Crystal record: CrIrPd6 (P4/mmm)

CrIrPd6 was modelled from CrPtPd6 (P4/mmm) by replacing Pt by Ir.

How was it computed?
Our DFT code relaxed the cell in PBEsol, with our DFT code's soft PAW datasets, plane waves to 420 eV, Gaussian smearing of 0.1 eV. A copy was also relaxed with the machine-learned potential PET-OMat-S.

Computing times, on virtual CPUs of a shared Intel Xeon server
Method | k-points | One run
PBEsol (our DFT code) | 6×6×9 | 2.1 min on 1 CPU
r2SCAN (our DFT code) | 6×6×9 | 2.5 min on 1 CPU
MS-B86bl (VASP) | 6×6×9 | not given
PET-OMat-S | n/a | under 1 s on 1 CPU
PBEsol+DMFT (w2dynamics) | 10×8×8 | not given
One run is the wall time to compute the 8-atom cell from scratch, at fixed geometry with those k-points, plus any analysis of its bands, orbitals and charges, which differs between methods. DMFT's k-points and times are for primitive cells, which can have fewer atoms, and one run covers its bands and all the iterations of its loop.

Bulk CrIrPd6 was computed with parallel spins. At its relaxed geometry under PBEsol, the lower of two antiparallel starts ends within 15 meV per magnetic atom, so the true order is left open.

Where are the atoms?
The crystal is tetragonal (P4/mmm). Its primitive cell in POSCAR format:
CrIrPd6
1.0
5.4304 0 0
0 5.4304 0
0 0 3.8811
Cr Pd Ir
1 6 1
Direct
0 0 0
0 0.5 0
0.5 0 0
0.2494 0.2494 0.5
0.7506 0.7506 0.5
0.7506 0.2494 0.5
0.2494 0.7506 0.5
0.5 0.5 0

What does the calculation predict?
Property | Method and value
Formation energy (eV/atom) | PET-OMat-S gives 0.050
Volume per atom (Å³) | PET-OMat-S gives 14.84
Bulk modulus (GPa) | PET-OMat-S gives 115

The hybrid HSE06 in our DFT code has no result, as its electronic state failed the program's own checks. The hybrid HSE03 in our DFT code has no result, as its electronic state failed the program's own checks. Dynamical mean-field theory (PBEsol+DMFT in w2dynamics; U = 4.5 eV and J = 0.7 eV on Cr d; U = 5.1 eV and J = 0.7 eV on Pd d) describes the paramagnet at 600 K. Such results depend on U and J. The paramagnet is a metal whose carriers scatter off the localised d electrons of Cr, so no mass enhancement is given. It has unscreened d moments of up to 4.2 μB.

What is known of its stability?
At 0 K, r2SCAN in our DFT code finds no imaginary vibration at the zone centre. In PBEsol it is unstable against its elements.